Computed properties of CoPt4Cu5 (P-1)

The starting structure is a calculated one from the Alexandria database (agm006124605).

Structure relaxed by r2SCAN in our DFT code. Also run on that structure: the hybrid HSE06 (our DFT code). Relaxed separately: PBEsol (our DFT code).

Computing times, on virtual CPUs of a shared AMD EPYC server
Method | k-points | One run
r2SCAN (our DFT code) | 7×6×6 | 2.5 min on 6 CPUs
r2SCAN (VASP) | 7×6×6 | not given
PBEsol (our DFT code) | 7×6×6 | 1.9 min on 2 CPUs
r2SCAN+rVV10 (our DFT code) | 7×6×6 | 84 s on 4 CPUs
MS-B86bl (VASP) | 7×6×6 | not given
MS-PBEl (VASP) | 7×6×6 | not given
HSE06 (our DFT code) | 7×6×6 | 9.7 min on 16 CPUs
PBEsol+DMFT (w2dynamics) | 8×8×6 | not given
One run is the wall time to compute the 10-atom cell from scratch, at fixed geometry with those k-points, plus any analysis of its bands, orbitals and charges, which differs between methods. DMFT's k-points and times are for primitive cells, which can have fewer atoms, and one run covers its bands and all the iterations of its loop.

r2SCAN tends to overstate a metal's moments. HSE06 tends to make a metal's bands too wide and its moments too large, so a GGA is often nearer to measurement. The density of states is a broadened average over interpolated bands, and can be 20% or more from the value at the Fermi level itself. Bulk CoPt4Cu5 was computed with parallel spins. At its relaxed geometry under PBEsol, the lower of two antiparallel starts ends about 15 meV per magnetic atom higher, and no other order was tried.

data_CoPt4Cu5
_symmetry_space_group_name_H-M 'P-1'
_symmetry_Int_Tables_number 2
_cell_length_a 4.468
_cell_length_b 5.254
_cell_length_c 6.079
_cell_angle_alpha 76.49
_cell_angle_beta 74.03
_cell_angle_gamma 77.28
loop_
_atom_site_label
_atom_site_fract_x
_atom_site_fract_y
_atom_site_fract_z
Co1 0 0 0
Cu1 0 0.5 0
Cu2 0.7943 0.2078 0.3957
Cu3 0.407 0.5948 0.1971
Pt1 0.1893 0.2984 0.6075
Pt2 0.3934 0.1035 0.1973

Property | r2SCAN | HSE06 | PBEsol
Formation energy (eV/atom) | −0.142 | n/a | −0.080
Spin moment per atom (μB) | 0.28 | 0.29 | 0.26
Volume per atom (Å³) | 13.15 | n/a | 12.87
Bulk modulus (GPa) | n/a | n/a | 219
Density of states at E_F (states/eV per atom) | 0.57 | 0.31 | 0.87
Shear modulus (GPa) | n/a | n/a | 70

It has no band gap in r2SCAN, and the states at the Fermi level are mainly Pt d and Cu d. It has none in HSE06 either. The force field EAM disagrees on the shear modulus, giving 48 GPa. Dynamical mean-field theory (PBEsol+DMFT in w2dynamics; U = 7.3 eV and J = 0.88 eV on Co d) describes the paramagnet at 600 K. Such results depend on U and J. The paramagnet is a bad metal, in which d electrons of Co scatter too strongly to form quasiparticles, so it has no mass enhancement. It has unscreened d moments of up to 1.7 μB.

At 0 K, PBEsol finds no imaginary vibration at the zone centre.